Crystal record: HfZn5 (Cmmm)

HfZn5 was built from HfPd5 (Cmmm) by replacing Pd by Zn.

The DFT code relaxed the cell in r2SCAN, with the DFT code's soft PAW datasets, plane waves to 500 eV, Gaussian smearing of 0.1 eV. A copy was also relaxed with the hybrid HSE06, PBEsol and the machine-learned potential MACE-MPA-0.

Computing times, on virtual CPUs of a shared AMD EPYC server
Method | k-points | One run
r2SCAN | 9×9×9 | 75 s on 1 CPU
PBEsol | 9×9×9 | 41 s on 1 CPU
r2SCAN (second run) | 9×9×9 | 40 s on 1 CPU
HSE06 | 7×7×7 | 70 s on 4 CPUs
HSE12s | 7×7×7 | 76 s on 4 CPUs
MACE-MPA-0 | n/a | under 1 s on 1 CPU
One run is the wall time to compute the 6-atom cell from scratch, at fixed geometry with those k-points, plus any analysis of its bands, orbitals and charges, which differs between methods.

HSE06 tends to make a metal's bands too wide and its moments too large, so a GGA is often nearer to measurement. The density of states is a broadened average over interpolated bands, and can be 20% or more from the value at the Fermi level itself.

Property | Method and value
Formation energy (eV/atom) | r2SCAN gives −0.133, HSE06 gives −0.113, PBEsol gives −0.130, MACE-MPA-0 gives −0.129
Volume per atom (Å³) | r2SCAN gives 15.36, HSE06 gives 15.98, PBEsol gives 15.11, MACE-MPA-0 gives 15.87
Bulk modulus (GPa) | PBEsol gives 107, MACE-MPA-0 gives 99
Density of states at E_F (states/eV per atom) | r2SCAN gives 0.32, HSE06 gives 0.29, PBEsol gives 0.34
Shear modulus (GPa) | PBEsol gives 55, MACE-MPA-0 gives 44
Debye temperature from elasticity (K) | PBEsol gives 327, MACE-MPA-0 gives 297
Highest phonon at Γ (cm⁻¹) | r2SCAN gives 200, HSE06 gives 194, PBEsol gives 200, MACE-MPA-0 gives 169

It has no band gap in r2SCAN, and the states at the Fermi level are mainly Hf d and Zn p. It has none in HSE06 or HSE12s either.

At 0 K, r2SCAN finds no imaginary vibration at the zone centre.

The crystal is orthorhombic (Cmmm). Its primitive cell in fractional coordinates:
a, b, c = 5.986, 5.986, 4.092 Å; α, β, γ = 90°, 90°, 141.07°
Zn 0.5 0.5 0.5
Zn 0.68 0.32 0
Zn 0.32 0.68 0
Zn 0.8329 0.1671 0.5
Zn 0.1671 0.8329 0.5
Hf 0 0 0